Trigonal Cd3MgS3Te from first principles

This crystal was derived from Cd3ZnS3Te (R3m; itself made from Cd3ZnS4 by substitution) by replacing Zn by Mg.

Method
HSE06: hybrid DFT (our DFT code), gave the structure
G0W0@r2SCAN: many-body GW (VASP), at the HSE06 geometry
r2SCAN: meta-GGA DFT (our DFT code), relaxed for itself

Computing times, on virtual CPUs of a shared AMD EPYC server
Method | k-points | One run
HSE06 (our DFT code) | 5×5×5 | 74 s on 4 CPUs
r2SCAN (our DFT code) | 5×5×5 | 52 s on 1 CPU
r2SCAN+rVV10 (our DFT code) | 5×5×5 | 31 s on 1 CPU
TASK (VASP) | 5×5×5 | not given
LC-ωPBE (our DFT code) | 3×3×3 | 93 s on 1 CPU
G0W0@r2SCAN (VASP) | 3×3×3 | not given
evGW0@r2SCAN (VASP) | 2×2×2 | not given
One run is the wall time to compute the 8-atom cell from scratch, at fixed geometry with those k-points, plus any analysis of its bands, orbitals and charges, which differs between methods. Semilocal runs correct the energies, forces and stresses of LC-ωPBE (our DFT code) for a coarse k-mesh, and a single run's time leaves them out.

The G0W0@r2SCAN gap is rough, as its basis and k-mesh aren't fully converged. Spin-orbit coupling is left out of the properties listed below, though the crystal holds Te. The formation energy's elemental references include the S8 molecule.

Structure
The crystal is trigonal (R3m). Its primitive cell in extended XYZ format, in Å:
8
Lattice="4.2377 2.4466 3.4794 -4.2377 2.4466 3.4794 0 -4.8932 3.4794" pbc="T T T"
S -2.163 1.249 4.323
S 2.163 1.249 4.323
S 0 -2.498 4.323
Mg 0 0 0.206
Cd 2.015 -1.163 3.412
Cd 0 2.327 3.412
Cd -2.015 -1.163 3.412
Te 0 0 7.905

Stability
At 0 K, HSE06 finds no imaginary vibration at the zone centre.

Properties
Band gap (eV): HSE06 gives 1.99, G0W0@r2SCAN gives 2.26, r2SCAN gives 1.53
Formation energy (eV/atom): HSE06 gives −0.878, r2SCAN gives −0.914
Volume per atom (Å³): HSE06 gives 27.06, r2SCAN gives 26.98
Harmonic-mean electron mass (m_e): r2SCAN gives 0.182

In HSE06 the gap is direct. The self-consistent evGW0@r2SCAN in the program VASP gives a band gap of 2.22 eV. LC-ωPBE typically makes a semiconductor's gap 4.5 eV too wide. The hybrid LC-ωPBE in our DFT code disagrees on the band gap, giving 6.75 eV. WC in the program GPAW disagrees on the band gap, giving 0.96 eV.